Relaxed structures: InGa5P5As

In InGa5P5As, every P atom was replaced by N or Sb. Each began in the structure of InGa5P5As, and the atoms and the lattice relaxed within its symmetry.

InGa5P5As (P3m1), relaxed in r2SCAN:
{"group": "P3m1", "cell": {"a": 3.931, "c": 19.32}, "sites": [["As", "1a", 0, 0, 0.6195], ["Ga", "1a", 0, 0, 0.008], ["Ga", "1a", 0, 0, 0.4927], ["Ga", "1b", "1/3", "2/3", 0.1696], ["Ga", "1b", "1/3", "2/3", 0.6635], ["Ga", "1c", "2/3", "1/3", 0.3312], ["In", "1c", "2/3", "1/3", 0.8366], ["P", "1a", 0, 0, 0.1303], ["P", "1b", "1/3", "2/3", 0.2919], ["P", "1b", "1/3", "2/3", 0.7848], ["P", "1c", "2/3", "1/3", 0.4535], ["P", "1c", "2/3", "1/3", 0.9686]]}

InGa5P5As (P3m1), relaxed in PBEsol:
{"group": "P3m1", "cell": {"a": 3.921, "c": 19.265}, "sites": [["As", "1a", 0, 0, 0.6195], ["Ga", "1a", 0, 0, 0.0078], ["Ga", "1a", 0, 0, 0.4925], ["Ga", "1b", "1/3", "2/3", 0.1694], ["Ga", "1b", "1/3", "2/3", 0.6637], ["Ga", "1c", "2/3", "1/3", 0.331], ["In", "1c", "2/3", "1/3", 0.8368], ["P", "1a", 0, 0, 0.1302], ["P", "1b", "1/3", "2/3", 0.2918], ["P", "1b", "1/3", "2/3", 0.7852], ["P", "1c", "2/3", "1/3", 0.4534], ["P", "1c", "2/3", "1/3", 0.9686]]}

InGa5N5As (P3m1), relaxed in PBEsol:
{"group": "P3m1", "cell": {"a": 3.343, "c": 16.874}, "sites": [["As", "1a", 0, 0, 0.6131], ["Ga", "1a", 0, 0, 0.0157], ["Ga", "1a", 0, 0, 0.4673], ["Ga", "1b", "1/3", "2/3", 0.1663], ["Ga", "1b", "1/3", "2/3", 0.689], ["Ga", "1c", "2/3", "1/3", 0.3167], ["In", "1c", "2/3", "1/3", 0.8524], ["N", "1a", 0, 0, 0.1316], ["N", "1b", "1/3", "2/3", 0.2826], ["N", "1b", "1/3", "2/3", 0.8011], ["N", "1c", "2/3", "1/3", 0.4337], ["N", "1c", "2/3", "1/3", 0.9805]]}

InGa5Sb5As (P3m1), relaxed in r2SCAN:
{"group": "P3m1", "cell": {"a": 4.335, "c": 21.276}, "sites": [["As", "1a", 0, 0, 0.6197], ["Ga", "1a", 0, 0, 0.0051], ["Ga", "1a", 0, 0, 0.504], ["Ga", "1b", "1/3", "2/3", 0.1715], ["Ga", "1b", "1/3", "2/3", 0.6524], ["Ga", "1c", "2/3", "1/3", 0.3378], ["In", "1c", "2/3", "1/3", 0.8308], ["Sb", "1a", 0, 0, 0.1298], ["Sb", "1b", "1/3", "2/3", 0.2961], ["Sb", "1b", "1/3", "2/3", 0.7773], ["Sb", "1c", "2/3", "1/3", 0.4623], ["Sb", "1c", "2/3", "1/3", 0.9633]]}

InGa5Sb5As (P3m1), relaxed in PBEsol:
{"group": "P3m1", "cell": {"a": 4.319, "c": 21.19}, "sites": [["As", "1a", 0, 0, 0.62], ["Ga", "1a", 0, 0, 0.005], ["Ga", "1a", 0, 0, 0.504], ["Ga", "1b", "1/3", "2/3", 0.1714], ["Ga", "1b", "1/3", "2/3", 0.6524], ["Ga", "1c", "2/3", "1/3", 0.3377], ["In", "1c", "2/3", "1/3", 0.8309], ["Sb", "1a", 0, 0, 0.1297], ["Sb", "1b", "1/3", "2/3", 0.2961], ["Sb", "1b", "1/3", "2/3", 0.7773], ["Sb", "1c", "2/3", "1/3", 0.4623], ["Sb", "1c", "2/3", "1/3", 0.9632]]}
